Relaxed structures: ZnSnO3

In ZnSnO3, every Sn atom was replaced by Si or Ge. Each began in the structure of ZnSnO3, and the atoms and the lattice relaxed within its symmetry.

ZnSiO3 (C2/m), relaxed in PBEsol (VASP):
{"group": "C2/m", "cell": {"a": 11.344, "b": 2.801, "c": 5.955, "beta": 101.87}, "sites": [["O", "4i", 0.004, 0.5, 0.303], ["O", "4i", 0.1058, 0, 0.0351], ["O", "4i", 0.1575, 0, 0.5662], ["Si", "2b", 0, 0.5, 0], ["Si", "2c", 0, 0, 0.5], ["Zn", "4i", 0.2407, 0, 0.2818]]}

ZnGeO3 (C2/m), held on the lattice of ZnSnO3, relaxed in PBEsol (VASP):
{"group": "C2/m", "cell": {"a": 12.214, "b": 3.225, "c": 6.804, "beta": 107.46}, "sites": [["Ge", "2b", 0, 0.5, 0], ["Ge", "2c", 0, 0, 0.5], ["O", "4i", 0.0064, 0, 0.1943], ["O", "4i", 0.1054, 0.5, 0.5731], ["O", "4i", 0.1667, 0.5, 0.0704], ["Zn", "4i", 0.2405, 0.5, 0.8149]]}
